Crystal record: SrNi2Nb2O9 (Aea2)

The starting structure is that of SrBi2Ta2O9 (Aea2), with Bi replaced by Ni, and Ta replaced by Nb.

VASP relaxed the atoms and the lattice in PBE+U, with PBE PAW potentials (O, Ni_pv, Sr_sv, Nb_pv), a 520 eV cutoff, Gaussian smearing of 0.05 eV, U = 6.2 eV on Ni d and 4×4×4 k-points along the computed cell's own vectors. r2SCAN was run once at that geometry, with no U, from the same starting spins. The spins are collinear and spin–orbit coupling is left out, so no moment has an orbital part. An atom's moment is the part within a sphere round it, so the atoms' moments needn't add up to the cell's. In a test, such moments on V to Ni lay typically 0.2 to 0.4 μB from measured ordered moments. In a test, a search of spin orders like the one below ended with antiparallel spins for three in four known antiferromagnets, and with parallel ones for seven in eight ferromagnets.

Computing times, on virtual CPUs of a shared Intel Xeon server
Method | k-points | Work | Runs | Total CPU time
PBE+U (VASP) | 4×4×4 | 1 cell of 28 atoms, relaxed | 16 | 110 h
r2SCAN (VASP) | 4×4×4 | 1 cell of 28 atoms, fixed geometry | 1 | 4.6 h
A total includes any relaxation, mostly from another method's geometry, and further runs for band edges, spin states, other properties or references, whose cells and meshes can differ.

The atoms moved far, or the cell changed much in shape, as it relaxed. So its bonds may not be those of the starting structure. In a metal, r2SCAN tends to overstate moments. The PBE+U formation energy is against the pure elements, each relaxed by the same method but with no U on Ni. It includes the fitted corrections of Wang et al. (2021) that the Materials Project uses: −0.687 eV for each O and −2.541 eV for each Ni. In a test on known compounds, such values lay typically 0.05 eV per atom from measured enthalpies, and over 0.18 in one case of ten. It doesn't show whether the crystal is stable against other compounds.

The crystal is orthorhombic (Aea2). Its 28-atom cell in JSON:
{"lattice_angstrom": [[-5.674, 0.0, 0.0], [0.0, 0.0, -5.5436], [0.0, -13.2659, -2.7718]], "species": ["O", "O", "O", "O", "O", "O", "O", "O", "O", "O", "O", "O", "O", "O", "O", "O", "O", "O", "Ni", "Ni", "Ni", "Ni", "Sr", "Sr", "Nb", "Nb", "Nb", "Nb"], "fractional": [[0.5131, 0.7238, 0.305], [0.6334, 0.2747, 0.4763], [0.3666, 0.751, 0.5237], [0.9869, 0.2238, 0.305], [0.0, 0.3762, 0.0], [0.5, 0.8762, 0.0], [0.7508, 0.1968, 0.8576], [0.2492, 0.0544, 0.1424], [0.2507, 0.6958, 0.8605], [0.1334, 0.251, 0.5237], [0.2493, 0.1958, 0.8605], [0.2508, 0.5544, 0.1424], [0.7507, 0.0563, 0.1395], [0.7492, 0.6968, 0.8576], [0.0131, 0.5289, 0.695], [0.7493, 0.5563, 0.1395], [0.4869, 0.0289, 0.695], [0.8666, 0.7747, 0.4763], [0.0799, 0.5666, 0.5595], [0.9201, 0.1261, 0.4405], [0.5799, 0.6261, 0.4405], [0.4201, 0.0666, 0.5595], [0.0, 0.8794, 0.0], [0.5, 0.3794, 0.0], [0.4997, 0.9641, 0.8353], [0.5003, 0.7994, 0.1647], [0.0003, 0.4641, 0.8353], [0.9997, 0.2994, 0.1647]]}

Spin moments in μB, in the same order of atoms:
PBE+U: 0.15 0.45 0.45 0.15 0.25 0.25 0.04 0.04 0.05 0.45 0.05 0.04 0.05 0.04 0.15 0.05 0.15 0.45 2.01 2.01 2.01 2.01 0.00 0.00 0.01 0.01 0.01 0.01
r2SCAN: 0.21 0.54 0.54 0.21 0.18 0.18 0.03 0.03 0.04 0.54 0.04 0.03 0.04 0.03 0.21 0.04 0.21 0.54 1.93 1.93 1.93 1.93 0.00 0.00 0.00 0.00 0.00 0.00

Net spin moment of the 28-atom cell: PBE+U gives 12.00 μB, r2SCAN gives 11.99 μB
Formation energy: PBE+U gives −2.290 eV/atom
Volume: PBE+U gives 14.90 Å³ per atom

In PBE+U the state given has parallel spins, and no gap or one of under 0.1 eV. Its spins started with sizes of 1 μB on Ni and 0.6 μB on Nb. The crystal was first relaxed from a start with parallel spins, and two other patterns of signs were then tried at that geometry. The first state is the one given. The nearest other had antiparallel spins that cancel, and lay 72 meV per atom of Ni above it. An order that wasn't tried may lie lower. The relaxation kept the symmetry of the atoms and their starting spins. Any distortions of under 0.02 Å were then averaged out.